AuSn2Sb2 (C222)

The starting structure is that of AuSn4 (Ccce), with 1/2 of the Sn replaced by Sb in one ordered arrangement.

Method
Our DFT code relaxed the cell in r2SCAN, with our DFT code's soft PAW datasets, plane waves to 500 eV, Gaussian smearing of 0.1 eV. A copy was also relaxed with PBEsol (our DFT code) and the machine-learned potential PET-OMat-S.

Computing times, on virtual CPUs of a shared Intel Xeon (Granite Rapids) server
Method | k-points | One run
r2SCAN (our DFT code) | 6×6×5 | 3.8 min on 2 CPUs
r2SCAN (VASP) | 6×6×5 | not given
PBEsol (our DFT code) | 6×6×5 | 3.7 min on 1 CPU
PET-OMat-S | n/a | under 1 s on 1 CPU
One run is the wall time to compute the 10-atom cell from scratch, at fixed geometry with those k-points, plus any analysis of its bands, orbitals and charges, which differs between methods.

A machine-learned potential finds that this structure, once disturbed, distorts and gains at least 16 meV per atom. The density of states is a broadened average over interpolated bands, and can be 20% or more from the value at the Fermi level itself. The k-mesh alone can make changes of about 3% in the density of states, so its trend here is hardly resolved.

Properties
Method | Formation energy (eV/atom) | Volume per atom (Å³) | Density of states at E_F (states/eV per atom)
r2SCAN | 0.118 | 26.43 | 0.43
PBEsol | −0.006 | 25.42 | 0.50
PET-OMat-S | 0.019 | 26.75 | n/a

It has no band gap in r2SCAN, and the states at the Fermi level are mainly Sb p and Sn p.

Stability
At 0 K, PET-OMat-S finds it unstable against strain. In r2SCAN it is unstable against its elements.

Structure
data_AuSn2Sb2
_symmetry_space_group_name_H-M 'C222'
_symmetry_Int_Tables_number 21
_cell_length_a 6.406
_cell_length_b 12.401
_cell_length_c 6.654
_cell_angle_alpha 90
_cell_angle_beta 90
_cell_angle_gamma 90
loop_
_atom_site_label
_atom_site_fract_x
_atom_site_fract_y
_atom_site_fract_z
Sn1 0.1768 0.1327 0.6521
Sb1 0.3179 0.1367 0.1505
Au1 0 0 0
Au2 0 0.5 0.5